Relaxed structures: PdS2

In PdS2, every S atom was replaced by Se or Te. Each began in the structure of PdS2, and the atoms and the lattice relaxed within its symmetry.

PdS2 (Pbca), relaxed in rVV10 (our DFT code):
{"group": "Pbca", "cell": {"a": 5.591, "b": 5.665, "c": 7.509}, "sites": [["Pd", "4a", 0, 0, 0], ["S", "8c", 0.1046, 0.1096, 0.4165]]}

PdS2 (Pbca), relaxed in optB88-vdW (CP2K):
{"group": "Pbca", "cell": {"a": 5.583, "b": 5.657, "c": 7.261}, "sites": [["Pd", "4a", 0, 0, 0], ["S", "8c", 0.103, 0.1083, 0.4122]]}

PdSe2 (Pbca), relaxed in rVV10 (our DFT code):
{"group": "Pbca", "cell": {"a": 6.304, "b": 6.326, "c": 6.378}, "sites": [["Pd", "4a", 0, 0, 0], ["Se", "8c", 0.1127, 0.1127, 0.3882]]}

PdSe2 (Pbca), relaxed in optB88-vdW (CP2K):
{"group": "Pbca", "cell": {"a": 6.289, "b": 6.305, "c": 6.339}, "sites": [["Pd", "4a", 0, 0, 0], ["Se", "8c", 0.1132, 0.1133, 0.3873]]}

PdTe2 (Pa-3), relaxed in LDA (VASP):
{"group": "Pa-3", "cell": {"a": 6.533}, "sites": [["Pd", "4b", 0, 0, 0.5], ["Te", "8c", 0.1324, 0.1324, 0.1324]]}

PdTe2 (Pa-3), relaxed in r2SCAN+rVV10 (our DFT code):
{"group": "Pa-3", "cell": {"a": 6.627}, "sites": [["Pd", "4b", 0, 0, 0.5], ["Te", "8c", 0.1288, 0.1288, 0.1288]]}

PdTe2 (Pa-3), relaxed in optB88-vdW (CP2K):
{"group": "Pa-3", "cell": {"a": 6.78}, "sites": [["Pd", "4b", 0, 0, 0.5], ["Te", "8c", 0.1297, 0.1297, 0.1297]]}
